Hexagonal Mg3Pd2AuGa3 from first principles

The starting structure is a calculated one from the Open Quantum Materials Database.

Method
Our DFT code relaxed the cell in r2SCAN, with our DFT code's soft PAW datasets, plane waves to 500 eV, Gaussian smearing of 0.1 eV. A copy was also relaxed with PBEsol (our DFT code) and the machine-learned potential PET-OMat-S.

Computing times, on virtual CPUs of a shared Intel Xeon server
Method | k-points | One run
r2SCAN (our DFT code) | 5×5×10 | 92 s on 1 CPU
PBEsol (our DFT code) | 5×5×10 | 60 s on 1 CPU
OFR2 (VASP) | 5×5×10 | not given
LAK (VASP) | 5×5×10 | not given
HSE06 (our DFT code) | 5×5×10 | 2.7 min on 6 CPUs
PET-OMat-S | n/a | under 1 s on 1 CPU
One run is the wall time to compute the 9-atom cell from scratch, at fixed geometry with those k-points, plus any analysis of its bands, orbitals and charges, which differs between methods.

The resistivity is only the part that phonons cause in a perfect, ordered crystal, by the Boltzmann equation with harmonic phonons and no thermal expansion. In tests, half of 74 compounds measured 1.1 to 2 times r2SCAN's value, or 1.2 to 2.1 times PBEsol's, in part from their defects. A quarter measured more, carbides often several times as much, and a few about a third less than was computed. Spin-orbit coupling is left out, and can matter with Au: in tests with Ta, W, Re, Ir and Pt, leaving it out put the resistivity 4 to 36% low. The mean over directions is the inverse of the mean conductivity, and is near a polycrystal's value.

Structure
data_Mg3Pd2AuGa3
_symmetry_space_group_name_H-M 'P-62m'
_symmetry_Int_Tables_number 189
_cell_length_a 7.353
_cell_length_b 7.353
_cell_length_c 3.231
_cell_angle_alpha 90
_cell_angle_beta 90
_cell_angle_gamma 120
loop_
_atom_site_label
_atom_site_fract_x
_atom_site_fract_y
_atom_site_fract_z
Mg1 0 0.6181 0
Ga1 0 0.2944 0.5
Pd1 0.3333 0.6667 0.5
Au1 0 0 0

Properties
Property | r2SCAN | PBEsol | PET-OMat-S
Formation energy (eV/atom) | −0.513 | −0.525 | −0.516
Volume per atom (Å³) | 16.81 | 16.59 | 17.27
Resistivity from phonons at 300 K (mean over directions), in μΩ cm | 15.6 | 14.3 | n/a
Bulk modulus (GPa) | n/a | 94 | 79

It has no band gap in r2SCAN. It has none in HSE06 either.

Stability
At 0 K, r2SCAN finds no imaginary vibration in a supercell of 144 atoms.